Relaxed structures: CaLaIrCu

In CaLaIrCu, every Ir atom was replaced by Co or Ru. Each began in the structure of CaLaIrCu, and the atoms and the lattice relaxed within its symmetry.

CaLaIrCu (Amm2), relaxed in vdW-DF3-opt1 (Quantum ESPRESSO):
{"group": "Amm2", "cell": {"a": 4.116, "b": 4.03, "c": 10.968}, "sites": [["Ca", "2a", 0, 0, 0.0009], ["Cu", "2b", 0.5, 0, 0.5705], ["Ir", "2a", 0, 0, 0.716], ["La", "2b", 0.5, 0, 0.281]]}

CaLaIrCu (Amm2), relaxed in AM05 (VASP):
{"group": "Amm2", "cell": {"a": 4.092, "b": 4.025, "c": 11.08}, "sites": [["Ca", "2a", 0, 0, 0.9998], ["Cu", "2b", 0.5, 0, 0.574], ["Ir", "2a", 0, 0, 0.7156], ["La", "2b", 0.5, 0, 0.279]]}

CaLaIrCu (Amm2), relaxed in vdW-DF-C09 (SIESTA):
{"group": "Amm2", "cell": {"a": 4.099, "b": 3.984, "c": 10.885}, "sites": [["Ca", "2a", 0, 0, 0.9997], ["Cu", "2b", 0.5, 0, 0.5704], ["Ir", "2a", 0, 0, 0.717], ["La", "2b", 0.5, 0, 0.2813]]}

CaLaCoCu (Amm2), relaxed in PBEsol (our DFT code):
{"group": "Amm2", "cell": {"a": 3.912, "b": 3.943, "c": 11.227}, "sites": [["Ca", "2a", 0, 0, 0.0013], ["Co", "2a", 0, 0, 0.2879], ["Cu", "2b", 0.5, 0, 0.4202], ["La", "2b", 0.5, 0, 0.7221]]}

CaLaCoCu (Amm2), relaxed in vdW-DF3-opt1 (Quantum ESPRESSO):
{"group": "Amm2", "cell": {"a": 3.929, "b": 3.953, "c": 11.115}, "sites": [["Ca", "2a", 0, 0, 0.0004], ["Co", "2a", 0, 0, 0.2881], ["Cu", "2b", 0.5, 0, 0.4227], ["La", "2b", 0.5, 0, 0.7203]]}

CaLaCoCu (Amm2), relaxed in AM05 (VASP):
{"group": "Amm2", "cell": {"a": 3.922, "b": 3.942, "c": 11.292}, "sites": [["Ca", "2a", 0, 0, 0.0013], ["Co", "2a", 0, 0, 0.2879], ["Cu", "2b", 0.5, 0, 0.4195], ["La", "2b", 0.5, 0, 0.7228]]}

CaLaCoCu (Amm2), relaxed in HSE06 (our DFT code):
{"group": "Amm2", "cell": {"a": 3.966, "b": 3.993, "c": 11.567}, "sites": [["Ca", "2a", 0, 0, 0.0026], ["Co", "2a", 0, 0, 0.2847], ["Cu", "2b", 0.5, 0, 0.4191], ["La", "2b", 0.5, 0, 0.7252]]}

CaLaRuCu (Amm2), relaxed in PBEsol (our DFT code):
{"group": "Amm2", "cell": {"a": 3.975, "b": 3.999, "c": 11.242}, "sites": [["Ca", "2a", 0, 0, 0.001], ["Cu", "2b", 0.5, 0, 0.4236], ["La", "2b", 0.5, 0, 0.7211], ["Ru", "2a", 0, 0, 0.286]]}

CaLaRuCu (Amm2), relaxed in vdW-DF3-opt1 (Quantum ESPRESSO):
{"group": "Amm2", "cell": {"a": 4.005, "b": 4.023, "c": 11.125}, "sites": [["Ca", "2a", 0, 0, 0], ["Cu", "2b", 0.5, 0, 0.4257], ["La", "2b", 0.5, 0, 0.7192], ["Ru", "2a", 0, 0, 0.2866]]}

CaLaRuCu (Amm2), relaxed in AM05 (VASP):
{"group": "Amm2", "cell": {"a": 3.978, "b": 4.001, "c": 11.301}, "sites": [["Ca", "2a", 0, 0, 0.0011], ["Cu", "2b", 0.5, 0, 0.4227], ["La", "2b", 0.5, 0, 0.7217], ["Ru", "2a", 0, 0, 0.2861]]}

CaLaRuCu (Amm2), relaxed in HSE06 (our DFT code):
{"group": "Amm2", "cell": {"a": 4.029, "b": 4.06, "c": 11.492}, "sites": [["Ca", "2a", 0, 0, 0.0007], ["Cu", "2b", 0.5, 0, 0.422], ["La", "2b", 0.5, 0, 0.7231], ["Ru", "2a", 0, 0, 0.2857]]}

CaLaRuCu (Amm2), relaxed in vdW-DF-C09 (SIESTA):
{"group": "Amm2", "cell": {"a": 4.005, "b": 4.002, "c": 11.015}, "sites": [["Ca", "2a", 0, 0, 0.9992], ["Cu", "2b", 0.5, 0, 0.5739], ["La", "2b", 0.5, 0, 0.2813], ["Ru", "2a", 0, 0, 0.714]]}

CaLaCoCu (Amm2), held on the lattice of CaLaIrCu, relaxed in r2SCAN (our DFT code):
{"group": "Amm2", "cell": {"a": 4.121, "b": 4.09, "c": 11.165}, "sites": [["Ca", "2a", 0, 0, 0.0013], ["Co", "2a", 0, 0, 0.705], ["Cu", "2b", 0.5, 0, 0.5836], ["La", "2b", 0.5, 0, 0.2785]]}

CaLaCoCu (Amm2), held on the lattice of CaLaIrCu, relaxed in PBEsol (our DFT code):
{"group": "Amm2", "cell": {"a": 4.089, "b": 4.028, "c": 11.026}, "sites": [["Ca", "2a", 0, 0, 0.0002], ["Co", "2a", 0, 0, 0.7084], ["Cu", "2b", 0.5, 0, 0.5817], ["La", "2b", 0.5, 0, 0.2781]]}

CaLaCoCu (Amm2), held on the lattice of CaLaIrCu, relaxed in vdW-DF3-opt1 (Quantum ESPRESSO):
{"group": "Amm2", "cell": {"a": 4.116, "b": 4.03, "c": 10.968}, "sites": [["Ca", "2a", 0, 0, 0.001], ["Co", "2a", 0, 0, 0.7085], ["Cu", "2b", 0.5, 0, 0.5795], ["La", "2b", 0.5, 0, 0.2794]]}

CaLaCoCu (Amm2), held on the lattice of CaLaIrCu, relaxed in AM05 (VASP):
{"group": "Amm2", "cell": {"a": 4.093, "b": 4.025, "c": 11.08}, "sites": [["Ca", "2a", 0, 0, 0.0001], ["Co", "2a", 0, 0, 0.7087], ["Cu", "2b", 0.5, 0, 0.582], ["La", "2b", 0.5, 0, 0.2776]]}

CaLaCoCu (Amm2), held on the lattice of CaLaIrCu, relaxed in HSE06 (our DFT code):
{"group": "Amm2", "cell": {"a": 4.146, "b": 4.084, "c": 11.261}, "sites": [["Ca", "2a", 0, 0, 0.9989], ["Co", "2a", 0, 0, 0.7127], ["Cu", "2b", 0.5, 0, 0.5813], ["La", "2b", 0.5, 0, 0.2755]]}
